Relaxed structures: Ti4Pt4Ge3Si

One point defect at a time was put into Ti4Pt4Ge3Si: Ge vacancy (site 3 of 3); Pt vacancy (site 3 of 4). The perfect cell has 36 atoms. Its lattice was held, and the atoms relaxed.

A neutral Ge vacancy (site 3 of 3) in Ti4Pt4Ge3Si (R3m), 36-atom cell, spin-polarized, relaxed in r2SCAN:
35
Lattice="6.285 -3.6286 0 0 7.2573 0 -2.095 1.2095 13.6951" pbc="T T T"
Ti 6.249 -3.608 0.011
Ti 4.224 0.024 0.005
Ti 2.091 3.587 0.005
Pt 4.187 -2.417 0.855
Pt 2.096 1.212 0.853
Pt -0.001 4.836 0.853
Ge 0 2.419 1.779
Ge 4.19 2.419 1.779
Ti 4.176 -2.411 3.449
Ti 2.097 1.188 3.446
Ti 0.02 4.847 3.446
Pt 0.002 2.417 4.334
Pt 4.192 2.418 4.334
Pt 2.098 -1.211 4.358
Si -0.01 0.006 5.12
Si 4.205 0.007 5.118
Si 2.096 3.612 5.118
Ti 2.095 -1.209 6.825
Ti 0.001 2.419 6.839
Ti 4.191 2.419 6.839
Pt 4.188 -0.001 7.648
Pt 2.095 3.631 7.648
Pt 0.002 -0.001 7.651
Ge 4.188 -2.418 8.543
Ge 2.097 1.21 8.542
Ge 0 4.836 8.542
Ti -0.001 0.001 10.249
Ti 4.188 0 10.249
Ti 2.094 3.63 10.249
Pt 4.18 -2.413 11.119
Pt 2.102 1.215 11.117
Pt -0.001 4.829 11.117
Ge 2.069 -1.195 11.976
Ge -0.002 2.392 11.974
Ge 4.212 2.434 11.974

A neutral Ge vacancy (site 3 of 3) in Ti4Pt4Ge3Si (R3m), 36-atom cell, spin-polarized, relaxed in PBEsol (doubtful):
35
Lattice="6.2564 -3.6121 0 0 7.2242 0 -2.0855 1.204 13.631" pbc="T T T"
Ti 6.213 -3.587 0.01
Ti 4.214 0.025 0.01
Ti 2.086 3.562 0.01
Pt 4.16 -2.402 0.859
Pt 2.086 1.19 0.859
Pt 0.012 4.823 0.859
Ge 0 2.408 1.767
Ge 4.171 2.408 1.767
Ti 4.162 -2.403 3.436
Ti 2.085 1.195 3.436
Ti 0.008 4.821 3.436
Pt 2.085 -1.204 4.314
Pt 0 2.408 4.315
Pt 4.171 2.408 4.315
Si -0.012 0.007 5.09
Si 4.183 0.007 5.089
Si 2.085 3.598 5.089
Ti 2.085 -1.204 6.778
Ti 0 2.408 6.809
Ti 4.171 2.409 6.809
Pt 0.004 -0.002 7.612
Pt 4.167 -0.002 7.608
Pt 2.085 3.617 7.608
Ge 4.169 -2.407 8.502
Ge 2.087 1.205 8.502
Ge 0 4.814 8.502
Ti 0.001 0 10.2
Ti 4.171 0 10.201
Ti 2.086 3.612 10.201
Pt 4.161 -2.403 11.066
Pt 2.095 1.21 11.066
Pt 0 4.805 11.066
Ge 2.06 -1.189 11.923
Ge 0 2.378 11.923
Ge 4.197 2.423 11.923

A neutral Pt vacancy (site 3 of 4) in Ti4Pt4Ge3Si (R3m), 36-atom cell, relaxed in r2SCAN:
35
Lattice="6.285 -3.6286 0 0 7.2573 0 -2.095 1.2095 13.6951" pbc="T T T"
Ti 6.271 -3.62 0.028
Ti 4.205 0.009 0.028
Ti 2.095 3.612 0.028
Pt 4.182 -2.415 0.913
Pt 2.095 1.2 0.913
Pt 0.008 4.843 0.913
Ge 2.095 -1.21 1.812
Ge 0 2.419 1.782
Ge 4.19 2.419 1.782
Ti 3.968 -2.291 3.547
Ti 2.095 0.953 3.547
Ti 0.222 4.967 3.547
Pt 0 2.419 4.317
Pt 4.19 2.419 4.317
Si -0.054 0.031 5.096
Si 4.244 0.031 5.096
Si 2.095 3.566 5.096
Ti 2.095 -1.21 6.482
Ti 0 2.419 6.838
Ti 4.19 2.419 6.838
Pt 0.031 -0.018 7.607
Pt 4.159 -0.018 7.607
Pt 2.095 3.664 7.607
Ge 4.188 -2.418 8.519
Ge 2.095 1.207 8.519
Ge 0.002 4.84 8.519
Ti 0.003 -0.002 10.233
Ti 4.187 -0.002 10.232
Ti 2.095 3.632 10.232
Pt 4.189 -2.419 11.117
Pt 2.096 1.211 11.117
Pt 0 4.837 11.117
Ge 2.093 -1.209 12.009
Ge 0 2.417 12.008
Ge 4.192 2.42 12.008

A neutral Pt vacancy (site 3 of 4) in Ti4Pt4Ge3Si (R3m), 36-atom cell, relaxed in PBEsol:
35
Lattice="6.2564 -3.6121 0 0 7.2242 0 -2.0855 1.204 13.631" pbc="T T T"
Ti 6.243 -3.604 0.028
Ti 4.185 0.009 0.028
Ti 2.085 3.596 0.028
Pt 4.161 -2.402 0.912
Pt 2.085 1.193 0.912
Pt 0.01 4.822 0.912
Ge 2.086 -1.204 1.813
Ge 0 2.408 1.772
Ge 4.171 2.408 1.772
Ti 3.95 -2.281 3.534
Ti 2.085 0.949 3.534
Ti 0.221 4.944 3.534
Pt 0 2.408 4.295
Pt 4.171 2.408 4.295
Si -0.049 0.028 5.07
Si 4.22 0.028 5.07
Si 2.085 3.556 5.07
Ti 2.085 -1.204 6.442
Ti 0 2.408 6.806
Ti 4.171 2.408 6.806
Pt 0.033 -0.019 7.57
Pt 4.138 -0.019 7.57
Pt 2.085 3.65 7.57
Ge 4.172 -2.409 8.479
Ge 2.085 1.205 8.479
Ge -0.001 4.816 8.479
Ti 0.003 -0.002 10.184
Ti 4.167 -0.002 10.183
Ti 2.085 3.616 10.183
Pt 4.17 -2.408 11.065
Pt 2.087 1.205 11.065
Pt 0 4.815 11.065
Ge 2.084 -1.203 11.955
Ge 0 2.406 11.954
Ge 4.173 2.409 11.954
